Tetragonal HfPtNiSi2 from first principles

HfPtNiSi2 was modelled from HfCoNiSi2 (I-4m2; itself made from Co2HfSi2 by substitution) by replacing Co by Pt.

Structure relaxed by PBE in the program VASP. Relaxed separately: the machine-learned potential SevenNet-0.

Computing times, on virtual CPUs of a shared server
Method | k-points | One run
PBE (VASP) | 10×10×10 | 2 min on 1 CPU
SCAN (VASP) | 10×10×10 | 8.6 min on 2 CPUs
SevenNet-0 | n/a | under 1 s on 1 CPU
One run is the wall time to compute the 5-atom cell from scratch, at fixed geometry with those k-points, plus any analysis of its bands, orbitals and charges, which differs between methods.

The density of states is a broadened average over interpolated bands, and can be 20% or more from the value at the Fermi level itself. The properties listed below are for a state with no moment on Ni.

Formation energy (eV/atom): PBE gives −0.760, SevenNet-0 gives −0.773
Volume per atom (Å³): PBE gives 14.90, SevenNet-0 gives 14.91
Density of states at E_F (states/eV per atom): PBE gives 0.62

It has no band gap in PBE, and the states at the Fermi level are mainly Ni d and Hf d.

At 0 K, SevenNet-0 finds almost no stiffness against one strain.

The crystal is tetragonal (I-4m2). Its primitive cell in JSON:
{"lattice_angstrom": [[0.0, -3.8474, 0.0], [-3.8474, 0.0, 0.0], [1.9237, -1.9237, -5.0338]], "species": ["Si", "Si", "Pt", "Ni", "Hf"], "fractional": [[0.3874, 0.6126, 0.2253], [0.6126, 0.3874, 0.7747], [0.75, 0.75, 0.5], [0.25, 0.25, 0.5], [0.0, 0.0, 0.0]]}